Relaxed structures: TaMoN2

One point defect at a time was put into TaMoN2: N vacancy (site 3 of 4); Mo-on-Ta antisite (site 2 of 2); H interstitial. The perfect cell has 32 atoms. Its lattice was held, and the atoms relaxed.

A neutral N vacancy (site 3 of 4) in TaMoN2 (P3m1), 32-atom cell, relaxed in PBEsol (VASP):
{"group": "P3m1", "cell": {"a": 5.745, "c": 11.456}, "sites": [["Mo", "1c", "2/3", "1/3", 0.7525], ["Mo", "1c", "2/3", "1/3", 0.9967], ["Mo", "3d", 0.167, 0.3341, 0.9986], ["Mo", "3d", 0.1673, 0.3347, 0.7539], ["N", "1a", 0, 0, 0.6396], ["N", "1b", "1/3", "2/3", 0.1215], ["N", "1b", "1/3", "2/3", 0.373], ["N", "3d", 0.0007, 0.5003, 0.8704], ["N", "3d", 0.3314, 0.1657, 0.1218], ["N", "3d", 0.3334, 0.1667, 0.3717], ["N", "3d", 0.5012, 0.0023, 0.6327], ["Ta", "1c", "2/3", "1/3", 0.2465], ["Ta", "1c", "2/3", "1/3", 0.501], ["Ta", "3d", 0.1655, 0.3311, 0.5028], ["Ta", "3d", 0.1664, 0.3329, 0.2475]]}

A neutral Mo-on-Ta antisite (site 2 of 2) in TaMoN2 (P3m1), 32-atom cell, relaxed in PBEsol (VASP):
{"group": "P3m1", "cell": {"a": 5.745, "c": 11.456}, "sites": [["Mo", "1a", 0, 0, 0.5019], ["Mo", "1a", 0, 0, 0.7523], ["Mo", "1a", 0, 0, 0.999], ["Mo", "3d", 0.0072, 0.5036, 0.9988], ["Mo", "3d", 0.5002, 0.0003, 0.7527], ["N", "1b", "1/3", "2/3", 0.6322], ["N", "1b", "1/3", "2/3", 0.8694], ["N", "1c", "2/3", "1/3", 0.122], ["N", "1c", "2/3", "1/3", 0.3718], ["N", "3d", 0.1664, 0.3329, 0.1242], ["N", "3d", 0.1672, 0.3344, 0.3724], ["N", "3d", 0.3335, 0.1668, 0.8707], ["N", "3d", 0.3337, 0.1669, 0.6326], ["Ta", "1a", 0, 0, 0.2487], ["Ta", "3d", 0.0008, 0.5004, 0.5017], ["Ta", "3d", 0.5004, 0.0008, 0.2477]]}

A neutral H interstitial in TaMoN2 (P3m1), 32-atom cell, relaxed in PBEsol (VASP):
{"group": "P3m1", "cell": {"a": 5.745, "c": 11.456}, "sites": [["H", "1a", 0, 0, 0.5577], ["Mo", "1b", "1/3", "2/3", 0.7562], ["Mo", "1b", "1/3", "2/3", 0.9988], ["Mo", "3d", 0.3336, 0.1668, 0.7539], ["Mo", "3d", 0.3339, 0.1669, 0.9986], ["N", "1a", 0, 0, 0.1226], ["N", "1a", 0, 0, 0.3675], ["N", "1c", "2/3", "1/3", 0.6334], ["N", "1c", "2/3", "1/3", 0.8712], ["N", "3d", 0.0005, 0.5003, 0.1234], ["N", "3d", 0.1661, 0.3321, 0.8726], ["N", "3d", 0.1715, 0.3429, 0.6382], ["N", "3d", 0.5004, 0.0009, 0.3707], ["Ta", "1b", "1/3", "2/3", 0.2471], ["Ta", "1b", "1/3", "2/3", 0.5028], ["Ta", "3d", 0.3334, 0.1667, 0.2459], ["Ta", "3d", 0.3382, 0.1691, 0.5]]}
